Relaxed structures: Al2Te3

Shear strain was applied to Al2Te3 between [1-100] and [0001]. The strain is the decrease of the right angle between them, in hundredths of a radian. Only the atoms relaxed in the strained cells.

Al2Te3 (R3), relaxed in PBE (GPAW):
{"group": "R3", "cell": {"a": 7.317, "c": 21.163}, "sites": [["Al", "3a", 0, 0, 0.3569], ["Al", "9b", 0.0089, 0.3344, 0.49], ["Te", "3a", 0, 0, 0.2145], ["Te", "3a", 0, 0, 0.5477], ["Te", "3a", 0, 0, 0.883], ["Te", "9b", 0.0217, 0.3385, 0.7037]]}

Al2Te3 (R3), +1.5% shear strain between [1-100] and [0001], relaxed in PBE (GPAW):
10
Lattice="-2.1651 -7.0729 -3.6587 4.1719 -7.0252 0 -2.1651 -7.0729 3.6587" pbc="T T T"
Al 1.986 -10.357 -1.256
Te -2.284 -7.854 -1.318
Te 2.182 -7.828 -1.261
Al -2.199 -10.385 -1.157
Te -0.123 -18.692 0
Te -0.071 -11.595 -0.002
Al -0.067 -7.558 0.001
Te -0.025 -4.542 0.002
Al -0.024 -10.377 2.414
Te -0.101 -7.846 2.579

Al2Te3 (R3), +3% shear strain between [1-100] and [0001], relaxed in PBE (GPAW):
10
Lattice="-2.2179 -7.0888 -3.6587 4.1191 -6.9935 0 -2.2179 -7.0888 3.6587" pbc="T T T"
Al 1.909 -10.341 -1.256
Te -2.351 -7.865 -1.32
Te 2.114 -7.813 -1.263
Al -2.278 -10.398 -1.156
Te -0.246 -18.692 0.001
Te -0.142 -11.594 -0.004
Al -0.134 -7.559 0
Te -0.05 -4.542 0.005
Al -0.104 -10.381 2.414
Te -0.169 -7.85 2.579

Al2Te3 (R3), +4.5% shear strain between [1-100] and [0001], relaxed in PBE (GPAW):
10
Lattice="-2.2707 -7.1047 -3.6587 4.0663 -6.9617 0 -2.2707 -7.1047 3.6587" pbc="T T T"
Al 1.831 -10.325 -1.255
Te -2.418 -7.877 -1.325
Te 2.045 -7.798 -1.266
Al -2.358 -10.41 -1.153
Te -0.369 -18.69 0.003
Te -0.214 -11.592 -0.004
Al -0.201 -7.56 -0.001
Te -0.075 -4.543 0.01
Al -0.185 -10.385 2.415
Te -0.235 -7.853 2.577
